Sc2AlInGa2N6 (C2)

Sc2AlInGa2N6 was derived from ScInN2 (R-3m; itself made from ScN by substitution) by replacing 33.3% of the Sc by Al in an ordered pattern, then replacing 66.7% of the In by Ga in an ordered pattern.

Quantum ESPRESSO relaxed the cell in LDA, with GBRV 1.5 ultrasoft LDA pseudopotentials, cutoffs of 50 Ry for the orbitals and 400 Ry for the density, and Gaussian smearing of 0.02 eV. That geometry also served for r2SCAN+rVV10 (VASP). A copy was also relaxed with the machine-learned potential SevenNet-l3i5.

Computing times, on virtual CPUs of a shared server
Method | k-points | One run
LDA (Quantum ESPRESSO) | 5×5×5 | 2.5 min on 8 CPUs
r2SCAN+rVV10 (VASP) | 5×5×5 | not given
SevenNet-l3i5 | n/a | under 1 s on 1 CPU
One run is the wall time to compute the 12-atom cell from scratch, at fixed geometry with those k-points, plus any analysis of its bands, orbitals and charges, which differs between methods.

The crystal is monoclinic (C2). Its primitive cell in extended XYZ format, in Å:
12
Lattice="-1.7956 0 4.9473 2.6676 4.6149 -0.0154 -2.6676 4.6149 0.0154" pbc="T T T"
N -1.856 6.028 1.255
N 0.94 4.674 1.179
N -1.754 3.153 1.226
N -2.736 4.674 3.768
N -0.041 3.153 3.721
N 0.06 6.028 3.692
Al 0 0.036 0
Sc 0 3.109 0
Sc 0 6.17 0
In -0.898 7.678 2.474
Ga -0.898 1.465 2.474
Ga -0.898 4.597 2.474

Property | Method and value
Band gap (eV) | LDA gives 2.16, r2SCAN+rVV10 gives 2.70
Formation energy (eV/atom) | LDA gives −1.085, SevenNet-l3i5 gives −0.771
Volume per atom (Å³) | LDA gives 10.13, SevenNet-l3i5 gives 10.79
Bulk modulus (GPa) | SevenNet-l3i5 gives 182

In LDA the gap is indirect; the valence edge is mainly N p; the conduction edge is mainly Sc d.

At 0 K, SevenNet-l3i5 finds no imaginary vibration at the zone centre. Its LDA energy of mixing from Sc2AlIn3N6 and Sc2AlGa3N6 in the C2/m structure is +23 meV/atom.